Relaxed structures: Cu3AsS4

In Cu3AsS4, one As atom in 4 was replaced by Mo, W or Ir. All runs used one cell of 32 atoms, in which the atoms and the lattice relaxed.

Cu3AsS4 (Pmn21), relaxed in r2SCANh+SOC:
{"group": "Pmn2_1", "cell": {"a": 7.371, "b": 6.407, "c": 6.126}, "sites": [["As", "2a", 0, 0.171, 0.5005], ["Cu", "2a", 0, 0.8431, 0.999], ["Cu", "4b", 0.2488, 0.6723, 0.4931], ["S", "2a", 0, 0.1752, 0.1382], ["S", "2a", 0, 0.8471, 0.6255], ["S", "4b", 0.2462, 0.336, 0.6218]]}

Mo substituting for As in Cu3AsS4 (Pmn21), 1 in 4, relaxed in r2SCAN:
32
Lattice="0 -6.403 -6.1408 0 6.4133 -6.1515 7.3924 0.0051 -6.1461" pbc="T T T"
S 5.513 2.178 -14.599
Cu 5.552 -4.314 -12.349
As 3.697 -1.083 -12.281
Cu 5.511 2.142 -12.312
S 5.558 -2.183 -11.522
S 1.811 -2.129 -11.524
S 3.679 1.05 -11.511
S 5.581 4.279 -11.529
Cu 1.838 -2.118 -9.253
Cu 5.522 -2.087 -9.255
Cu 1.87 4.322 -9.261
Cu 5.554 4.29 -9.259
Cu 3.674 -5.38 -9.236
Cu 3.719 1.029 -9.242
Mo 0 1.136 -9.168
S 1.83 -4.251 -8.46
S 1.879 2.173 -8.453
S 5.563 2.157 -8.465
S 3.674 -1.092 -8.413
S 0 -0.987 -8.44
S 3.718 5.317 -8.419
Cu 1.84 -4.319 -6.203
Cu 0 -1.078 -6.152
Cu 1.881 2.137 -6.166
Cu 0 5.41 -6.191
As 3.695 -1.089 -6.135
S 1.834 -2.188 -5.376
S 3.713 1.045 -5.365
S 0 1.098 -5.378
S 0 -5.294 -5.263
As 0 1.078 -3.111
S 0 -1.022 -2.312

Mo substituting for As in Cu3AsS4 (Pmn21), 1 in 4, relaxed in PBEsol:
32
Lattice="0 -6.3418 -6.0926 0 6.3578 -6.1093 7.3453 0.008 -6.101" pbc="T T T"
S 5.454 2.168 -14.494
Cu 5.518 -4.277 -12.243
As 3.673 -1.074 -12.185
Cu 5.478 2.129 -12.23
S 5.562 -2.17 -11.433
S 1.764 -2.115 -11.425
S 3.659 1.079 -11.419
S 5.581 4.235 -11.433
Cu 3.631 -5.325 -9.166
Cu 1.826 -2.098 -9.182
Cu 5.494 -2.061 -9.19
Cu 3.714 1.024 -9.175
Cu 1.851 4.289 -9.199
Cu 5.519 4.252 -9.19
Mo 0 1.143 -9.082
S 1.832 -4.196 -8.373
S 3.653 -1.077 -8.384
S 0 -0.981 -8.387
S 1.891 2.16 -8.393
S 5.514 2.153 -8.381
S 3.692 5.272 -8.392
Cu 0 5.367 -6.152
Cu 1.827 -4.285 -6.142
Cu 0 -1.054 -6.122
As 3.673 -1.082 -6.084
Cu 1.868 2.121 -6.129
S 0 1.091 -5.391
S 1.783 -2.178 -5.332
S 3.686 1.071 -5.318
S 0 -5.252 -5.208
As 0 1.064 -3.099
S 0 -1.042 -2.28

W substituting for As in Cu3AsS4 (Pmn21), 1 in 4, relaxed in r2SCAN:
32
Lattice="0 -6.3929 -6.1345 0 6.4221 -6.1648 7.4219 0.0146 -6.1497" pbc="T T T"
S 5.539 2.192 -14.613
Cu 5.565 -4.291 -12.337
As 3.709 -1.08 -12.281
Cu 5.534 2.161 -12.305
S 5.617 -2.16 -11.531
S 1.784 -2.112 -11.524
S 3.696 1.079 -11.526
S 5.638 4.296 -11.539
Cu 1.86 -2.115 -9.264
Cu 5.548 -2.06 -9.271
Cu 3.765 1.033 -9.259
Cu 1.874 4.347 -9.286
Cu 5.562 4.292 -9.279
Cu 3.657 -5.375 -9.244
W 0 1.161 -9.163
S 0 -0.956 -8.458
S 1.883 2.177 -8.463
S 5.603 2.17 -8.461
S 1.819 -4.237 -8.446
S 3.69 -1.083 -8.43
S 3.732 5.325 -8.445
Cu 1.857 -4.306 -6.188
Cu 0 -1.05 -6.152
Cu 1.887 2.146 -6.155
Cu 0 5.409 -6.212
As 3.713 -1.094 -6.131
S 1.804 -2.175 -5.382
S 0 1.113 -5.385
S 3.726 1.064 -5.377
S 0 -5.291 -5.228
As 0 1.078 -3.116
S 0 -1.016 -2.307

W substituting for As in Cu3AsS4 (Pmn21), 1 in 4, relaxed in PBEsol:
32
Lattice="0 -6.3375 -6.0924 0 6.3633 -6.1193 7.3588 0.0129 -6.1059" pbc="T T T"
S 5.463 2.175 -14.51
Cu 5.519 -4.262 -12.244
As 3.677 -1.073 -12.192
Cu 5.487 2.139 -12.232
S 5.588 -2.155 -11.443
S 1.754 -2.107 -11.431
S 3.668 1.089 -11.432
S 5.605 4.243 -11.444
Cu 3.617 -5.325 -9.175
Cu 1.842 -2.098 -9.193
Cu 5.509 -2.047 -9.204
Cu 3.742 1.025 -9.189
Cu 1.85 4.304 -9.217
Cu 5.517 4.253 -9.207
W 0 1.155 -9.085
S 1.826 -4.189 -8.369
S 3.663 -1.073 -8.393
S 0 -0.969 -8.403
S 1.895 2.162 -8.404
S 5.533 2.162 -8.382
S 3.696 5.277 -8.406
Cu 0 5.366 -6.163
Cu 1.84 -4.275 -6.138
As 3.682 -1.086 -6.086
Cu 0 -1.037 -6.123
Cu 1.872 2.126 -6.126
S 0 1.102 -5.4
S 1.77 -2.167 -5.337
S 3.691 1.076 -5.326
S 0 -5.249 -5.195
As 0 1.065 -3.104
S 0 -1.039 -2.276

Ir substituting for As in Cu3AsS4 (Pmn21), 1 in 4, relaxed in r2SCAN:
32
Lattice="0 -6.3856 -6.1177 0 6.3879 -6.1201 7.3677 0.0012 -6.1189" pbc="T T T"
S 5.516 2.163 -14.537
Cu 5.561 -4.326 -12.295
Cu 5.488 2.125 -12.287
As 3.69 -1.084 -12.234
S 5.514 -2.176 -11.472
S 1.838 -2.129 -11.477
S 3.674 1.019 -11.453
S 5.529 4.257 -11.478
Cu 3.692 -5.335 -9.176
Cu 1.801 -2.104 -9.202
Cu 5.487 -2.112 -9.203
Cu 3.676 1.051 -9.178
Cu 1.881 4.275 -9.204
Cu 5.567 4.282 -9.203
Ir 0 1.113 -9.118
S 1.834 -4.243 -8.43
S 3.656 -1.087 -8.371
S 0 -1 -8.41
S 5.533 2.144 -8.431
S 1.851 2.161 -8.418
S 3.711 5.299 -8.372
Cu 1.806 -4.328 -6.176
Cu 0 -1.075 -6.153
Cu 1.879 2.123 -6.168
Cu 0 5.432 -6.169
As 3.678 -1.085 -6.115
S 1.854 -2.177 -5.353
S 3.693 1.018 -5.334
S 0 1.098 -5.334
S 0 -5.278 -5.24
As 0 1.066 -3.094
S 0 -1.035 -2.315

Ir substituting for As in Cu3AsS4 (Pmn21), 1 in 4, relaxed in PBEsol:
32
Lattice="0 -6.3303 -6.0719 0 6.336 -6.078 7.3146 0.0029 -6.0749" pbc="T T T"
S 5.47 2.156 -14.43
Cu 5.519 -4.292 -12.201
Cu 5.452 2.113 -12.196
As 3.665 -1.069 -12.147
S 5.501 -2.173 -11.381
S 1.795 -2.116 -11.386
S 3.648 1.051 -11.363
S 5.52 4.217 -11.389
Cu 3.663 -5.284 -9.112
Cu 1.791 -2.09 -9.137
Cu 5.449 -2.082 -9.139
Cu 3.651 1.049 -9.115
Cu 5.524 4.243 -9.14
Cu 1.865 4.251 -9.142
Ir 0 1.101 -9.042
S 1.845 -4.195 -8.354
S 5.469 2.139 -8.357
S 1.845 2.153 -8.356
S 3.688 5.264 -8.351
S 3.627 -1.069 -8.348
S 0 -1.007 -8.342
Cu 1.795 -4.295 -6.127
Cu 0 -1.072 -6.101
As 3.65 -1.072 -6.072
Cu 1.863 2.11 -6.121
Cu 0 5.384 -6.126
S 1.813 -2.176 -5.306
S 3.666 1.048 -5.289
S 0 1.082 -5.335
S 0 -5.236 -5.199
As 0 1.054 -3.077
S 0 -1.058 -2.287

Ir substituting for As in Cu3AsS4 (Pmn21), 1 in 4, relaxed in r2SCANh+SOC:
32
Lattice="0 -6.3883 -6.1187 0 6.3915 -6.122 7.3691 0.0016 -6.1204" pbc="T T T"
S 5.517 2.161 -14.546
Cu 5.559 -4.331 -12.304
Cu 5.483 2.118 -12.291
As 3.689 -1.089 -12.232
S 5.491 -2.164 -11.485
S 1.862 -2.122 -11.491
S 3.672 0.987 -11.462
S 5.507 4.268 -11.493
Cu 3.685 -5.357 -9.175
Cu 1.799 -2.099 -9.207
Cu 5.487 -2.107 -9.207
Cu 3.684 1.032 -9.177
Cu 1.882 4.283 -9.209
Cu 5.57 4.291 -9.209
Ir 0 1.13 -9.12
S 1.807 -4.254 -8.445
S 0 -0.976 -8.417
S 5.562 2.136 -8.446
S 1.852 2.16 -8.426
S 3.655 -1.1 -8.337
S 3.714 5.29 -8.339
Cu 1.81 -4.332 -6.183
Cu 0 -1.057 -6.151
Cu 1.886 2.116 -6.17
Cu 0 5.448 -6.169
As 3.68 -1.091 -6.112
S 1.878 -2.166 -5.365
S 3.697 0.985 -5.342
S 0 1.113 -5.311
S 0 -5.269 -5.23
As 0 1.071 -3.094
S 0 -1.005 -2.324
